Computed properties of NbWCP (Pmma)

NbWCP was modelled from NbWCN (Pmc21; itself made from WN by substitution) by replacing N by P.

Structure relaxed by r2SCAN in the program VASP. Relaxed separately: the machine-learned potential PET-MAD-S 1.6.

Computing times, on virtual CPUs of a shared server
Method | k-points | One run
r2SCAN (VASP) | 12×7×7 | 4.3 min on 2 CPUs
SCAN (VASP) | 12×7×7 | 8.4 min on 2 CPUs
PET-MAD-S 1.6 | n/a | under 1 s on 1 CPU
One run is the wall time to compute the 8-atom cell from scratch, at fixed geometry with those k-points, plus any analysis of its bands, orbitals and charges, which differs between methods.

A machine-learned potential finds that this structure, once disturbed, distorts and gains at least 21 meV per atom. The density of states is a broadened average over interpolated bands, and can be 20% or more from the value at the Fermi level itself. The formation energy's elemental references include diamond-cubic C and orthorhombic P.

Method | Formation energy (eV/atom) | Volume per atom (Å³) | Bulk modulus (GPa) | Density of states at E_F (states/eV per atom)
r2SCAN | −0.190 | 13.15 | n/a | 0.47
PET-MAD-S 1.6 | n/a | 13.28 | 221 | n/a

It has no band gap in r2SCAN, and the states at the Fermi level are mainly W d and Nb d.

At 0 K, PET-MAD-S 1.6 finds no imaginary vibration in a supercell of 16 atoms.

The crystal is orthorhombic (Pmma). Its primitive cell in JSON:
{"lattice_angstrom": [[3.191, 0.0, 0.0], [0.0, 5.8024, 0.0], [0.0, 0.0, 5.6836]], "species": ["C", "C", "P", "P", "Nb", "Nb", "W", "W"], "fractional": [[0.0, 0.5, 0.0625], [0.0, 0.5, 0.5625], [0.5, 0.0, 0.5625], [0.5, 0.0, 0.0625], [0.5, 0.3607, 0.8125], [0.5, 0.6393, 0.3125], [0.0, 0.2291, 0.3125], [0.0, 0.7709, 0.8125]]}